Tetragonal WZn2Ag from first principles

This crystal was built from WPd2Ag (P4/mmm) by replacing Pd by Zn.

How was it computed?
Our DFT code relaxed the cell in r2SCAN, with our DFT code's soft PAW datasets, plane waves to 500 eV, Gaussian smearing of 0.1 eV. A copy was also relaxed with the hybrid HSE06 (our DFT code).

Computing times, on virtual CPUs of a shared AMD EPYC server
Method | k-points | One run
r2SCAN (our DFT code) | 14×14×5 | 27 s on 1 CPU
r2SCAN+SOC (our DFT code) | 14×14×5 | 71 s on 1 CPU
HSE06 (our DFT code) | 11×11×4 | 76 s on 2 CPUs
One run is the wall time to compute the 4-atom cell from scratch, at fixed geometry with those k-points, plus any analysis of its bands, orbitals and charges, which differs between methods.

The plasma energy is the unscreened one, from the bands' slopes on the Fermi surface, which was sampled on a fine grid of its own, and not on the k-mesh. It is not the plasmon's energy, which is shifted by transitions between bands. Among metals that have been measured, Drude fits to optical data mostly come within 10% of such values for simple and noble metals. They are up to about 40% lower for transition metals and their compounds, and lower still for strongly correlated ones. The mean over directions is a root mean square. Spin-orbit coupling can matter with W: in tests on metals with 5d elements, it lowered the plasma energy by 5% typically and 17% at most. The product ρλ of resistivity and mean free path follows from the Fermi surface alone, which was sampled on a fine grid of its own, and not on the k-mesh. It assumes one mean free path λ for all electrons, and gives neither ρ nor λ by itself. The smaller it is, the less resistivity a thin film's or wire's surfaces add. As a guide to real films it is rough: among metals that have been measured, fits to resistivity against thickness match it for some, and are larger for most, at times tenfold. The mean over directions is a harmonic one. Spin-orbit coupling can matter with W: in tests on W and Pt, it raised ρλ by 10 to 25%. HSE06 tends to make a metal's bands too wide and its moments too large, so a GGA is often nearer to measurement.

What does the calculation predict?
Formation energy (eV/atom): r2SCAN gives 0.132, HSE06 gives 0.153
Volume per atom (Å³): r2SCAN gives 15.01, HSE06 gives 15.30
Drude plasma energy (mean over directions), in eV: r2SCAN gives 5.88
Resistivity times mean free path, ρλ (mean over directions), in 10⁻¹⁶ Ω m²: r2SCAN gives 12.4

It has no band gap in r2SCAN. It has none in HSE06 either.

What is known of its stability?
At 0 K, PBEsol in our DFT code finds an imaginary vibration in a supercell of 288 atoms, which may only come from too few k-points, though PBEsol in the program GPAW finds no imaginary vibration at the zone centre. In r2SCAN it is unstable against its elements.

Where are the atoms?
The crystal is tetragonal (P4/mmm). Its primitive cell in fractional coordinates:
a, b, c = 2.704, 2.704, 8.211 Å; α, β, γ = 90°, 90°, 90°
Zn 0.5 0.5 0.2478
Zn 0.5 0.5 0.7522
Ag 0 0 0.5
W 0 0 0